Magnetic moments of Nb2Mn4FeCo (P1)

The starting structure is that of TiCoNi2 (Amm2), with Ni replaced by Mn, the Co on one of its sites replaced by Fe, and Ti replaced by Nb.

VASP relaxed the atoms and the lattice in PBE, with PBE PAW potentials (Mn_pv, Fe_pv, Co, Nb_pv), a 520 eV cutoff, Gaussian smearing of 0.1 eV and 3×6×6 k-points along the computed cell's own vectors. The spins are collinear and spin–orbit coupling is left out, so no moment has an orbital part. An atom's moment is the part within a sphere round it, so the atoms' moments needn't add up to the cell's. In a test, such moments on V to Ni lay typically 0.2 to 0.4 μB from measured ordered moments. In a test, a search of spin orders like the one below ended with antiparallel spins for three in four known antiferromagnets, and with parallel ones for seven in eight ferromagnets.

Computing times, on virtual CPUs of a shared Intel Xeon server
Method | k-points | Work | Runs | Total CPU time
PBE (VASP) | 3×6×6 | 1 cell of 16 atoms, relaxed | 25 | 42 h
A total includes any relaxation, mostly from another method's geometry, and further runs for band edges, spin states, other properties or references, whose cells and meshes can differ.

A machine-learned potential finds that the relaxed structure, once disturbed, distorts and gains about 58 meV per atom or more. The PBE formation energy is against the pure elements, each relaxed by the same method, and has no fitted corrections. In a test on known compounds, such values lay typically 0.05 eV per atom from measured enthalpies, and over 0.18 in one case of ten.

The crystal is triclinic, P1 (No. 1), with a = 5.121 Å, b = 5.148 Å, c = 8.456 Å, α = 89.7°, β = 89.5°, γ = 69.6°. These and the sites are of the conventional cell, and the computed one has 16 atoms.

Element | Site | Position | Spin moment in PBE (μB)
Mn | 1a | 0.2478, 0.2469, 0.9985 | 2.72
Mn | 1a | 0.2436, 0.7316, 0.0008 | −0.16
Mn | 1a | 0.4973, 0.9961, 1/4 | 0.43
Mn | 1a | 0.9948, 0.5021, 0.2527 | 0.75
Mn | 1a | 0.4974, 0.4961, 0.2476 | 2.77
Mn | 1a | 0.5006, 0.9966, 0.7487 | 0.70
Mn | 1a | 0.9998, 0.5032, 0.7471 | 0.76
Mn | 1a | 0.4946, 0.5001, 0.7537 | −2.77
Fe | 1a | 0.7535, 0.7562, 0.5015 | 2.54
Fe | 1a | 0.7586, 0.2729, 0.5009 | 1.25
Co | 1a | 0.2753, 0.7595, 0.4980 | 1.03
Co | 1a | 0.7347, 0.2366, 0.0014 | 0.93
Nb | 1a | 0.2669, 0.2698, 0.4982 | −0.26
Nb | 1a | 0.7371, 0.7309, 0.0007 | −0.17
Nb | 1a | 0.9980, 0.9996, 0.2509 | −0.26
Nb | 1a | 0.0000, 0.0018, 0.7493 | −0.19

Net spin moment of the 16-atom cell: PBE gives 9.99 μB
Formation energy: PBE gives 0.056 eV/atom
Volume: PBE gives 13.06 Å³ per atom

In PBE the state given has antiparallel spins that don't cancel, and no gap or one of under 0.1 eV. Its spins started with sizes of 4 μB on Mn and 3 μB on Fe. The crystal was first relaxed from a start with parallel spins, and two other patterns of signs were then tried at that geometry. The lower lay 6 meV per atom of Fe or Mn below the first state, so it was relaxed in its turn and is the one given. The first had antiparallel spins that don't cancel, with a net moment of 17.83 μB for this cell. So small a difference leaves the true order open. The relaxation kept the symmetry of the atoms and their starting spins. Any distortions of under 0.02 Å were then averaged out. The crystal started in the space group Amm2 and ended in P1. That change may belong to this one state at 0 K, and need not be seen in a sample.

As the formation energy is positive, the crystal is unstable against its elements in this method.